Relaxed structures: Hf2VZn

Films of Hf2VZn with (110) faces were cut to different thicknesses. Each has the bulk's composition, and bare surfaces. The in-plane lattice was held at the bulk's, and all atoms relaxed.

Hf2VZn (P4/mmm), relaxed in PBEsol:
{"group": "P4/mmm", "cell": {"a": 3.267, "c": 6.486}, "sites": [["Hf", "2g", 0, 0, 0.2418], ["V", "1c", 0.5, 0.5, 0], ["Zn", "1d", 0.5, 0.5, 0.5]]}

The (110) surface of Hf2VZn (P4/mmm), 6.9 Å film, spin-polarized, relaxed in PBEsol (doubtful):
12
Lattice="6.4875 0 0 0 4.6203 0 0 0 17.6211" pbc="T T F"
Zn 3.244 0 6.5
Hf 1.548 2.31 6.529
Hf 4.94 2.31 6.529
V 0 0 6.676
Hf 1.6 0 8.811
Hf 4.888 0 8.811
V 0 2.31 8.811
Zn 3.244 2.31 8.811
V 0 0 10.945
Zn 3.244 0 11.122
Hf 1.548 2.31 11.092
Hf 4.94 2.31 11.092

The (110) surface of Hf2VZn (P4/mmm), 6.9 Å film, spin-polarized, relaxed in r2SCAN (doubtful):
12
Lattice="6.6854 0 0 0 4.6227 0 0 0 17.6211" pbc="T T F"
Zn 3.343 0 6.515
Hf 1.657 2.311 6.526
Hf 5.029 2.311 6.526
V 0 0 6.562
Hf 1.647 0 8.811
Hf 5.039 0 8.811
V 0 2.311 8.811
Zn 3.343 2.311 8.811
V 0 0 11.059
Zn 3.343 0 11.106
Hf 1.657 2.311 11.095
Hf 5.029 2.311 11.095

The (110) surface of Hf2VZn (P4/mmm), 11.6 Å film, relaxed in PBEsol:
20
Lattice="6.4875 0 0 0 4.6203 0 0 0 22.2421" pbc="T T F"
Hf 1.543 2.31 6.468
Hf 4.944 2.31 6.468
Zn 3.244 0 6.557
V 0 0 6.756
V 0 2.31 8.669
Hf 1.572 0 8.843
Hf 4.916 0 8.843
Zn 3.244 2.31 8.755
V 0 0 11.121
Zn 3.244 0 11.121
Hf 1.559 2.31 11.121
Hf 4.929 2.31 11.121
Hf 1.572 0 13.399
Hf 4.916 0 13.399
Zn 3.244 2.31 13.487
V 0 2.31 13.573
V 0 0 15.486
Zn 3.244 0 15.685
Hf 1.543 2.31 15.774
Hf 4.944 2.31 15.774

The (110) surface of Hf2VZn (P4/mmm), 11.6 Å film, relaxed in r2SCAN:
20
Lattice="6.6854 0 0 0 4.6227 0 0 0 22.2421" pbc="T T F"
Hf 1.584 2.311 6.476
Hf 5.101 2.311 6.476
Zn 3.343 0 6.579
V 0 0 6.762
V 0 2.311 8.686
Hf 1.623 0 8.84
Hf 5.062 0 8.84
Zn 3.343 2.311 8.751
V 0 0 11.121
Zn 3.343 0 11.121
Hf 1.601 2.311 11.121
Hf 5.084 2.311 11.121
Hf 1.623 0 13.402
Hf 5.062 0 13.402
Zn 3.343 2.311 13.491
V 0 2.311 13.556
V 0 0 15.48
Zn 3.343 0 15.663
Hf 1.584 2.311 15.767
Hf 5.101 2.311 15.767

The (110) surface of Hf2VZn (P4/mmm), 16.2 Å film, spin-polarized, relaxed in PBEsol (doubtful):
28
Lattice="6.4875 0 0 0 4.6203 0 0 0 26.8632" pbc="T T F"
Hf 1.545 2.31 6.464
Hf 4.943 2.31 6.464
Zn 3.244 0 6.555
V 0 0 6.745
V 0 2.31 8.668
Zn 3.244 2.31 8.725
Hf 1.585 0 8.837
Hf 4.902 0 8.837
Hf 1.577 2.31 11.089
Hf 4.91 2.31 11.089
V 0 0 11.158
Zn 3.244 0 11.157
Hf 1.583 0 13.432
Hf 4.905 0 13.432
V 0 2.31 13.432
Zn 3.244 2.31 13.432
V 0 0 15.705
Zn 3.244 0 15.706
Hf 1.577 2.31 15.775
Hf 4.91 2.31 15.775
Hf 1.585 0 18.026
Hf 4.902 0 18.026
Zn 3.244 2.31 18.138
V 0 2.31 18.195
V 0 0 20.119
Zn 3.244 0 20.308
Hf 1.545 2.31 20.399
Hf 4.943 2.31 20.399

The (110) surface of Hf2VZn (P4/mmm), 16.2 Å film, spin-polarized, relaxed in r2SCAN (doubtful):
28
Lattice="6.6854 0 0 0 4.6227 0 0 0 26.8632" pbc="T T F"
Zn 3.343 0 6.449
Hf 1.663 2.311 6.439
Hf 5.022 2.311 6.439
V 0 0 6.473
Hf 1.647 0 8.716
Hf 5.039 0 8.716
V 0 2.311 8.652
Zn 3.343 2.311 8.767
V 0 0 11.087
Zn 3.343 0 11.069
Hf 1.64 2.311 11.081
Hf 5.045 2.311 11.081
Hf 1.649 0 13.432
Hf 5.037 0 13.432
V 0 2.311 13.432
Zn 3.343 2.311 13.432
V 0 0 15.776
Zn 3.343 0 15.795
Hf 1.64 2.311 15.782
Hf 5.045 2.311 15.782
Hf 1.647 0 18.147
Hf 5.039 0 18.147
Zn 3.343 2.311 18.096
V 0 2.311 18.211
V 0 0 20.39
Zn 3.343 0 20.414
Hf 1.663 2.311 20.424
Hf 5.022 2.311 20.424

The (110) surface of Hf2VZn (P4/mmm), 20.8 Å film, spin-polarized, relaxed in PBEsol (doubtful):
36
Lattice="6.4875 0 0 0 4.6203 0 0 0 31.4842" pbc="T T F"
Hf 1.543 2.31 6.453
Hf 4.944 2.31 6.453
Zn 3.244 0 6.552
V 0 0 6.735
V 0 2.31 8.657
Zn 3.244 2.31 8.712
Hf 1.584 0 8.833
Hf 4.904 0 8.833
Hf 1.573 2.31 11.073
Hf 4.914 2.31 11.073
V 0 0 11.171
Zn 3.244 0 11.156
Hf 1.584 0 13.432
Hf 4.903 0 13.432
V 0 2.31 13.41
Zn 3.244 2.31 13.394
V 0 0 15.742
Zn 3.244 0 15.742
Hf 1.593 2.31 15.742
Hf 4.895 2.31 15.742
Hf 1.584 0 18.052
Hf 4.903 0 18.052
V 0 2.31 18.075
Zn 3.244 2.31 18.09
V 0 0 20.314
Zn 3.244 0 20.328
Hf 1.573 2.31 20.411
Hf 4.914 2.31 20.411
Hf 1.584 0 22.651
Hf 4.904 0 22.651
V 0 2.31 22.827
Zn 3.244 2.31 22.772
V 0 0 24.749
Zn 3.244 0 24.932
Hf 1.543 2.31 25.031
Hf 4.944 2.31 25.031
